Relaxed structures: MgSiAs2

Films of MgSiAs2 with (11-20) faces were cut to different thicknesses. Each has the bulk's composition, and bare surfaces. Indices refer to the conventional cell of the ordered crystal (P3m1). The in-plane lattice was held at the bulk's, and all atoms relaxed.

The (11-20) surface of MgSiAs2 (P3m1), 4.0 Å film, relaxed in PBEsol (VASP):
8
Lattice="6.8351 0 0 0 6.9632 0 0 0 15.0101" pbc="T T F"
As 4.514 5.697 5.973
As 0.863 3.546 6.741
Si 6.475 5.51 7.069
Mg 3.458 3.815 7.352
Mg 3.458 0.334 7.658
Si 6.475 2.029 7.941
As 0.863 0.064 8.269
As 4.514 2.216 9.037

The (11-20) surface of MgSiAs2 (P3m1), 6.0 Å film, relaxed in PBEsol (VASP):
12
Lattice="6.8351 0 0 0 6.9632 0 0 0 17.0201" pbc="T T F"
As 4.578 6.033 6.118
As 0.686 3.422 6.505
Mg 3.324 3.859 6.793
Si 6.42 5.355 7.297
As 0.936 0.048 8.51
As 4.463 2.249 8.51
Si 6.828 2.328 8.51
Mg 3.689 6.778 8.51
Si 6.42 5.355 9.723
Mg 3.324 3.859 10.228
As 0.686 3.422 10.515
As 4.578 6.033 10.903

The (11-20) surface of MgSiAs2 (P3m1), 8.0 Å film, relaxed in PBEsol (VASP):
16
Lattice="6.8351 0 0 0 6.9632 0 0 0 19.0302" pbc="T T F"
As 4.527 5.921 5.885
As 0.756 3.462 6.718
Mg 3.404 3.847 6.934
Si 6.378 5.441 7.036
Mg 3.648 6.931 8.142
As 0.812 6.919 8.446
Si 6.704 2.295 8.592
As 4.391 2.32 8.68
As 4.391 5.802 10.35
Si 6.704 5.777 10.438
As 0.812 3.438 10.584
Mg 3.648 3.45 10.888
Si 6.378 1.959 11.994
Mg 3.404 0.366 12.097
As 0.756 6.943 12.312
As 4.527 2.439 13.145

The (11-20) surface of MgSiAs2 (P3m1), 10.1 Å film, relaxed in PBEsol (VASP):
20
Lattice="6.8351 0 0 0 6.9632 0 0 0 21.0402" pbc="T T F"
As 4.575 6.045 5.951
As 0.759 3.471 6.685
Mg 3.409 3.881 6.68
Si 6.376 5.421 7.108
Mg 3.632 6.881 8.281
As 4.382 2.321 8.368
Si 6.678 2.307 8.561
As 0.791 6.912 8.565
As 0.789 3.396 10.52
Mg 3.554 3.4 10.52
Si 6.654 5.726 10.52
As 4.354 5.842 10.52
Si 6.678 2.307 12.479
As 0.791 6.912 12.475
As 4.382 2.321 12.672
Mg 3.632 6.881 12.759
Si 6.376 5.421 13.933
As 0.759 3.471 14.355
Mg 3.409 3.881 14.361
As 4.575 6.045 15.089
